Relaxed structures: Ta2CS2

Biaxial strain was applied to Ta2CS2 in the (0001) plane. Positive strain is tensile. The atoms and the rest of the lattice relaxed, so that the only stress is the imposed one.

Ta2CS2 (R-3m), relaxed in r2SCAN+D3(BJ):
{"group": "R-3m", "cell": {"a": 3.273, "c": 25.566}, "sites": [["C", "3a", 0, 0, 0], ["S", "6c", 0, 0, 0.2245], ["Ta", "6c", 0, 0, 0.3795]]}

Ta2CS2 (R-3m), relaxed in rVV10:
{"group": "R-3m", "cell": {"a": 3.313, "c": 25.781}, "sites": [["C", "3a", 0, 0, 0], ["S", "6c", 0, 0, 0.2239], ["Ta", "6c", 0, 0, 0.3795]]}

Ta2CS2 (R-3m), relaxed in HSE06+D3(BJ):
{"group": "R-3m", "cell": {"a": 3.234, "c": 24.806}, "sites": [["C", "3a", 0, 0, 0], ["S", "6c", 0, 0, 0.2213], ["Ta", "6c", 0, 0, 0.3809]]}

Ta2CS2 (R-3m), +1% biaxial strain in the (0001) plane, relaxed in r2SCAN+D3(BJ):
{"group": "R-3m", "cell": {"a": 3.306, "c": 25.383}, "sites": [["C", "3a", 0, 0, 0], ["S", "6c", 0, 0, 0.2246], ["Ta", "6c", 0, 0, 0.3795]]}

Ta2CS2 (R-3m), +1% biaxial strain in the (0001) plane, relaxed in rVV10:
{"group": "R-3m", "cell": {"a": 3.346, "c": 25.585}, "sites": [["C", "3a", 0, 0, 0], ["S", "6c", 0, 0, 0.224], ["Ta", "6c", 0, 0, 0.3796]]}

Ta2CS2 (R-3m), +1% biaxial strain in the (0001) plane, relaxed in HSE06+D3(BJ):
{"group": "R-3m", "cell": {"a": 3.267, "c": 24.648}, "sites": [["C", "3a", 0, 0, 0], ["S", "6c", 0, 0, 0.2214], ["Ta", "6c", 0, 0, 0.3809]]}

Ta2CS2 (R-3m), +2% biaxial strain in the (0001) plane, relaxed in r2SCAN+D3(BJ):
{"group": "R-3m", "cell": {"a": 3.339, "c": 25.215}, "sites": [["C", "3a", 0, 0, 0], ["S", "6c", 0, 0, 0.2247], ["Ta", "6c", 0, 0, 0.3795]]}

Ta2CS2 (R-3m), +2% biaxial strain in the (0001) plane, relaxed in rVV10:
{"group": "R-3m", "cell": {"a": 3.38, "c": 25.397}, "sites": [["C", "3a", 0, 0, 0], ["S", "6c", 0, 0, 0.224], ["Ta", "6c", 0, 0, 0.3796]]}

Ta2CS2 (R-3m), +2% biaxial strain in the (0001) plane, relaxed in HSE06+D3(BJ):
{"group": "R-3m", "cell": {"a": 3.299, "c": 24.496}, "sites": [["C", "3a", 0, 0, 0], ["S", "6c", 0, 0, 0.2216], ["Ta", "6c", 0, 0, 0.3809]]}

Ta2CS2 (R-3m), +3% biaxial strain in the (0001) plane, relaxed in r2SCAN+D3(BJ):
{"group": "R-3m", "cell": {"a": 3.372, "c": 25.059}, "sites": [["C", "3a", 0, 0, 0], ["S", "6c", 0, 0, 0.2248], ["Ta", "6c", 0, 0, 0.3796]]}

Ta2CS2 (R-3m), +3% biaxial strain in the (0001) plane, relaxed in rVV10:
{"group": "R-3m", "cell": {"a": 3.413, "c": 25.219}, "sites": [["C", "3a", 0, 0, 0], ["S", "6c", 0, 0, 0.2241], ["Ta", "6c", 0, 0, 0.3797]]}

Ta2CS2 (R-3m), +3% biaxial strain in the (0001) plane, relaxed in HSE06+D3(BJ):
{"group": "R-3m", "cell": {"a": 3.331, "c": 24.348}, "sites": [["C", "3a", 0, 0, 0], ["S", "6c", 0, 0, 0.2217], ["Ta", "6c", 0, 0, 0.3809]]}

Ta2CS2 (R-3m), +3% biaxial strain in the (0001) plane, other dimensions held, relaxed in r2SCAN+D3(BJ):
{"group": "R-3m", "cell": {"a": 3.372, "c": 25.562}, "sites": [["C", "3a", 0, 0, 0], ["S", "6c", 0, 0, 0.2267], ["Ta", "6c", 0, 0, 0.3787]]}

Ta2CS2 (R-3m), +3% biaxial strain in the (0001) plane, other dimensions held, relaxed in rVV10:
{"group": "R-3m", "cell": {"a": 3.413, "c": 25.781}, "sites": [["C", "3a", 0, 0, 0], ["S", "6c", 0, 0, 0.2261], ["Ta", "6c", 0, 0, 0.3788]]}

Ta2CS2 (R-3m), +3% biaxial strain in the (0001) plane, other dimensions held, relaxed in HSE06+D3(BJ):
{"group": "R-3m", "cell": {"a": 3.331, "c": 24.8}, "sites": [["C", "3a", 0, 0, 0], ["S", "6c", 0, 0, 0.2234], ["Ta", "6c", 0, 0, 0.3802]]}
